Relaxed structures: HfZr2TiN4

One point defect at a time was put into HfZr2TiN4: Hf-on-Ti antisite; Zr vacancy; Hf vacancy. The perfect cell has 32 atoms. Its lattice was held, and the atoms relaxed.

A neutral Hf-on-Ti antisite in HfZr2TiN4 (P4/mmm), 32-atom cell, relaxed in r2SCAN (VASP):
{"group": "I4/mmm", "cell": {"a": 9.0, "c": 8.999}, "sites": [["Hf", "2b", 0, 0, 0.5], ["Hf", "8h", 0.2475, 0.2475, 0], ["N", "4d", 0, 0.5, 0.25], ["N", "4e", 0, 0, 0.2513], ["N", "8f", 0.25, 0.25, 0.25], ["N", "8i", 0, 0.2499, 0], ["N", "8j", 0, 0.2489, 0.5], ["Ti", "2a", 0, 0, 0], ["Ti", "4c", 0, 0.5, 0], ["Zr", "16n", 0, 0.2524, 0.2478]]}

A neutral Hf-on-Ti antisite in HfZr2TiN4 (P4/mmm), 32-atom cell, relaxed in PBE (VASP):
{"group": "I4/mmm", "cell": {"a": 9.025, "c": 9.025}, "sites": [["Hf", "2b", 0, 0, 0.5], ["Hf", "8h", 0.2477, 0.2477, 0], ["N", "4d", 0, 0.5, 0.25], ["N", "4e", 0, 0, 0.2503], ["N", "8f", 0.25, 0.25, 0.25], ["N", "8i", 0, 0.2499, 0], ["N", "8j", 0, 0.2499, 0.5], ["Ti", "2a", 0, 0, 0], ["Ti", "4c", 0, 0.5, 0], ["Zr", "16n", 0, 0.2522, 0.248]]}

A neutral Zr vacancy in HfZr2TiN4 (P4/mmm), 32-atom cell, relaxed in r2SCAN (VASP):
{"group": "Immm", "cell": {"a": 8.999, "b": 9.0, "c": 9.0}, "sites": [["Hf", "8n", 0.2452, 0.2435, 0], ["N", "4e", 0.2472, 0.5, 0.5], ["N", "4f", 0.2493, 0.5, 0], ["N", "4g", 0, 0.2554, 0], ["N", "4h", 0, 0.2503, 0.5], ["N", "4i", 0, 0, 0.2531], ["N", "4j", 0, 0.5, 0.2494], ["N", "8k", 0.25, 0.25, 0.25], ["Ti", "8m", 0.2403, 0, 0.2422], ["Zr", "2b", 0, 0.5, 0.5], ["Zr", "2c", 0, 0, 0.5], ["Zr", "2d", 0, 0.5, 0], ["Zr", "8l", 0, 0.2445, 0.2463]]}

A neutral Zr vacancy in HfZr2TiN4 (P4/mmm), 32-atom cell, relaxed in PBE (VASP):
{"group": "Immm", "cell": {"a": 9.025, "b": 9.025, "c": 9.025}, "sites": [["Hf", "8n", 0.2454, 0.2559, 0.5], ["N", "4e", 0.2478, 0, 0], ["N", "4f", 0.2493, 0, 0.5], ["N", "4g", 0, 0.2498, 0], ["N", "4h", 0, 0.2452, 0.5], ["N", "4i", 0, 0, 0.2506], ["N", "4j", 0, 0.5, 0.2476], ["N", "8k", 0.25, 0.25, 0.25], ["Ti", "8m", 0.24, 0.5, 0.2579], ["Zr", "2a", 0, 0, 0], ["Zr", "2c", 0, 0, 0.5], ["Zr", "2d", 0, 0.5, 0], ["Zr", "8l", 0, 0.2551, 0.2536]]}

A neutral Hf vacancy in HfZr2TiN4 (P4/mmm), 32-atom cell, relaxed in r2SCAN (VASP):
{"group": "I4/mmm", "cell": {"a": 9.0, "c": 8.999}, "sites": [["Hf", "2a", 0, 0, 0], ["Hf", "4c", 0, 0.5, 0], ["N", "4d", 0, 0.5, 0.25], ["N", "4e", 0, 0, 0.2397], ["N", "8f", 0.25, 0.25, 0.25], ["N", "8i", 0, 0.2497, 0], ["N", "8j", 0, 0.2575, 0.5], ["Ti", "8h", 0.2425, 0.2425, 0.5], ["Zr", "16n", 0, 0.2458, 0.2558]]}

A neutral Hf vacancy in HfZr2TiN4 (P4/mmm), 32-atom cell, relaxed in PBE (VASP):
{"group": "I4/mmm", "cell": {"a": 9.025, "c": 9.025}, "sites": [["Hf", "2a", 0, 0, 0], ["Hf", "4c", 0, 0.5, 0], ["N", "4d", 0, 0.5, 0.25], ["N", "4e", 0, 0, 0.241], ["N", "8f", 0.25, 0.25, 0.25], ["N", "8i", 0, 0.2496, 0], ["N", "8j", 0, 0.2561, 0.5], ["Ti", "8h", 0.2421, 0.2421, 0.5], ["Zr", "16n", 0, 0.246, 0.2555]]}
